Computed properties of Li2CdSi (F-43m)

This crystal was modelled from Li2ZnSi (F-43m) by replacing Zn by Cd.

Structure relaxed by r2SCAN in the program VASP. Also run on that structure: RPA@r2SCAN (VASP). Relaxed separately: PBEsol (VASP).

Computing times, on virtual CPUs of a shared Intel Xeon server
Method | k-points | One run
r2SCAN (VASP) | 12×12×12 | not given
r2SCAN (GPAW) | 12×12×12 | 82 s on 2 CPUs
PBEsol (VASP) | 12×12×12 | not given
mTASK (VASP) | 12×12×12 | not given
HSE06 (VASP) | 7×7×7 | not given
CAM-B3LYP (VASP) | 4×4×4 | not given
RPA@r2SCAN (VASP) | n/a | not given
One run is the wall time to compute the 4-atom cell from scratch, at fixed geometry with those k-points, plus any analysis of its bands, orbitals and charges, which differs between methods. Semilocal runs correct the energies, forces and stresses of CAM-B3LYP (VASP) for a coarse k-mesh, and a single run's time leaves them out. The RPA's time for a cell covers about twenty starts of its program, on the primitive cell and several k-meshes, which count as one run.

The RPA's numerical error is about 5 meV per atom in a crystal with a clear gap and 15 in one without, or at times three times that, so it doesn't resolve smaller differences.

The crystal is cubic (F-43m). Its primitive cell in POSCAR format:
Li2CdSi
1.0
0 3.1692 3.1692
3.1692 0 3.1692
3.1692 3.1692 0
Li Si Cd
2 1 1
Direct
0 0 0
0.75 0.75 0.75
0.25 0.25 0.25
0.5 0.5 0.5

At 0 K, PBEsol finds no imaginary vibration at the zone centre.

Property | r2SCAN | PBEsol | RPA@r2SCAN
Band gap (eV) | 0.33 | 0.00 | n/a
Formation energy (eV/atom) | −0.250 | −0.241 | −0.206
Volume per atom (Å³) | 15.92 | 15.63 | n/a
Harmonic-mean electron mass (m_e) | 0.396 | n/a | n/a
Harmonic-mean hole mass (m_e) | 0.12 | n/a | n/a

In r2SCAN the gap is indirect; the valence edge is mainly Si p. In GPAW, r2SCAN gives a band gap of 0.25 eV. CAM-B3LYP typically makes a semiconductor's gap 2.5 eV too wide. The hybrid CAM-B3LYP in the program VASP disagrees on the band gap, giving 2.65 eV. mTASK in the program VASP disagrees on the band gap, giving 1.12 eV.